Relaxed structures: Sr2CdO3

In Sr2CdO3, every Sr atom was replaced by Ca or Ba. Each began in the structure of Sr2CdO3, and the atoms and the lattice relaxed within its symmetry.

Sr2CdO3 (P-3m1), relaxed in r2SCAN (VASP):
{"group": "P-3m1", "cell": {"a": 3.574, "c": 8.516}, "sites": [["Cd", "1a", 0, 0, 0], ["O", "1b", 0, 0, 0.5], ["O", "2d", "1/3", "2/3", 0.8484], ["Sr", "2d", "1/3", "2/3", 0.3221]]}

Sr2CdO3 (P-3m1), relaxed in PBEsol (Quantum ESPRESSO):
{"group": "P-3m1", "cell": {"a": 3.553, "c": 8.419}, "sites": [["Cd", "1a", 0, 0, 0], ["O", "1b", 0, 0, 0.5], ["O", "2d", "1/3", "2/3", 0.8474], ["Sr", "2d", "1/3", "2/3", 0.3219]]}

Sr2CdO3 (P-3m1), relaxed in mBEEF (VASP):
{"group": "P-3m1", "cell": {"a": 3.593, "c": 8.576}, "sites": [["Cd", "1a", 0, 0, 0], ["O", "1b", 0, 0, 0.5], ["O", "2d", "1/3", "2/3", 0.8471], ["Sr", "2d", "1/3", "2/3", 0.3228]]}

Sr2CdO3 (P-3m1), relaxed in optB88-vdW (SIESTA):
{"group": "P-3m1", "cell": {"a": 3.59, "c": 8.544}, "sites": [["Cd", "1a", 0, 0, 0], ["O", "1b", 0, 0, 0.5], ["O", "2d", "1/3", "2/3", 0.8467], ["Sr", "2d", "1/3", "2/3", 0.3228]]}

Ca2CdO3 (P-3m1), relaxed in r2SCAN (VASP):
{"group": "P-3m1", "cell": {"a": 3.396, "c": 8.173}, "sites": [["Ca", "2d", "1/3", "2/3", 0.3298], ["Cd", "1a", 0, 0, 0], ["O", "1b", 0, 0, 0.5], ["O", "2d", "1/3", "2/3", 0.8333]]}

Ca2CdO3 (P-3m1), relaxed in optB88-vdW (SIESTA):
{"group": "P-3m1", "cell": {"a": 3.41, "c": 8.2}, "sites": [["Ca", "2d", "1/3", "2/3", 0.3304], ["Cd", "1a", 0, 0, 0], ["O", "1b", 0, 0, 0.5], ["O", "2d", "1/3", "2/3", 0.8314]]}

Ba2CdO3 (P-3m1), unstable to distortion according to a learned potential, relaxed in PBEsol (Quantum ESPRESSO):
{"group": "P-3m1", "cell": {"a": 3.735, "c": 8.854}, "sites": [["Ba", "2d", "1/3", "2/3", 0.3137], ["Cd", "1a", 0, 0, 0], ["O", "1b", 0, 0, 0.5], ["O", "2d", "1/3", "2/3", 0.8633]]}

Ba2CdO3 (P-3m1), unstable to distortion according to a learned potential, relaxed in mBEEF (VASP):
{"group": "P-3m1", "cell": {"a": 3.762, "c": 8.992}, "sites": [["Ba", "2d", "1/3", "2/3", 0.3158], ["Cd", "1a", 0, 0, 0], ["O", "1b", 0, 0, 0.5], ["O", "2d", "1/3", "2/3", 0.8602]]}

Ba2CdO3 (P-3m1), unstable to distortion according to a learned potential, relaxed in optB88-vdW (SIESTA):
{"group": "P-3m1", "cell": {"a": 3.78, "c": 8.958}, "sites": [["Ba", "2d", "1/3", "2/3", 0.3147], ["Cd", "1a", 0, 0, 0], ["O", "1b", 0, 0, 0.5], ["O", "2d", "1/3", "2/3", 0.8616]]}

Ca2CdO3 (P-3m1), held on the lattice of Sr2CdO3, relaxed in r2SCAN (VASP):
{"group": "P-3m1", "cell": {"a": 3.574, "c": 8.516}, "sites": [["Ca", "2d", "1/3", "2/3", 0.3292], ["Cd", "1a", 0, 0, 0], ["O", "1b", 0, 0, 0.5], ["O", "2d", "1/3", "2/3", 0.8338]]}

Ca2CdO3 (P-3m1), held on the lattice of Sr2CdO3, relaxed in PBEsol (Quantum ESPRESSO):
{"group": "P-3m1", "cell": {"a": 3.553, "c": 8.419}, "sites": [["Ca", "2d", "1/3", "2/3", 0.3291], ["Cd", "1a", 0, 0, 0], ["O", "1b", 0, 0, 0.5], ["O", "2d", "1/3", "2/3", 0.8328]]}

Ca2CdO3 (P-3m1), held on the lattice of Sr2CdO3, relaxed in mBEEF (VASP):
{"group": "P-3m1", "cell": {"a": 3.593, "c": 8.576}, "sites": [["Ca", "2d", "1/3", "2/3", 0.3296], ["Cd", "1a", 0, 0, 0], ["O", "1b", 0, 0, 0.5], ["O", "2d", "1/3", "2/3", 0.8333]]}

Ca2CdO3 (P-3m1), held on the lattice of Sr2CdO3, relaxed in optB88-vdW (SIESTA):
{"group": "P-3m1", "cell": {"a": 3.59, "c": 8.544}, "sites": [["Ca", "2d", "1/3", "2/3", 0.3299], ["Cd", "1a", 0, 0, 0], ["O", "1b", 0, 0, 0.5], ["O", "2d", "1/3", "2/3", 0.8315]]}
